Crystal record: TiWCP (R3m)

TiWCP was derived from TiWCN (R3m; itself made from NbN by substitution) by replacing N by P.

Method
VASP relaxed the cell in PBEsol, with PBE PAW potentials (C, P, Ti_sv, W_sv), a 520 eV cutoff, Gaussian smearing of 0.1 eV. A copy was also relaxed with the machine-learned potential PET-MAD-S 1.6, r2SCAN (our DFT code) and RPBE (our DFT code).

Computing times, on virtual CPUs of a shared Intel Xeon (Granite Rapids) server
Method | k-points | One run
PBEsol (VASP) | 13×13×13 | not given
RPBE (our DFT code) | 13×13×13 | 24 s on 1 CPU
r2SCAN (our DFT code) | 13×13×13 | 94 s on 1 CPU
PET-MAD-S 1.6 | n/a | under 1 s on 1 CPU
One run is the wall time to compute the 4-atom cell from scratch, at fixed geometry with those k-points, plus any analysis of its bands, orbitals and charges, which differs between methods.

The density of states is a broadened average over interpolated bands, and can be 20% or more from the value at the Fermi level itself. The formation energy's elemental references include diamond-cubic C and orthorhombic P. The Fermi velocity is from interpolated bands, which at times puts it 10 to 20% too low.

Structure
The crystal is trigonal (R3m). Its primitive cell in fractional coordinates:
a, b, c = 3.136, 3.136, 6.13 Å; α, β, γ = 90°, 104.82°, 120°
C 0.9978 0.9989 0.9967
P 0.9952 0.4976 0.4928
Ti 0.5439 0.272 0.8159
W 0.4631 0.7316 0.1947

Properties
Property | Method and value
Formation energy (eV/atom) | PBEsol gives −0.585, r2SCAN gives −0.577, RPBE gives −0.510
Volume per atom (Å³) | PBEsol gives 12.47, PET-MAD-S 1.6 gives 12.69, r2SCAN gives 12.73, RPBE gives 13.03
Bulk modulus (GPa) | PET-MAD-S 1.6 gives 210
Density of states at E_F (states/eV per atom) | PBEsol gives 0.52, r2SCAN gives 0.51, RPBE gives 0.55
Mean Fermi velocity (10⁵ m/s) | PBEsol gives 3.9, r2SCAN gives 4.1, RPBE gives 3.7

It has no band gap in PBEsol, and the states at the Fermi level are mainly Ti d and W d.

Stability
At 0 K, PET-MAD-S 1.6 finds no imaginary vibration in a supercell of 16 atoms.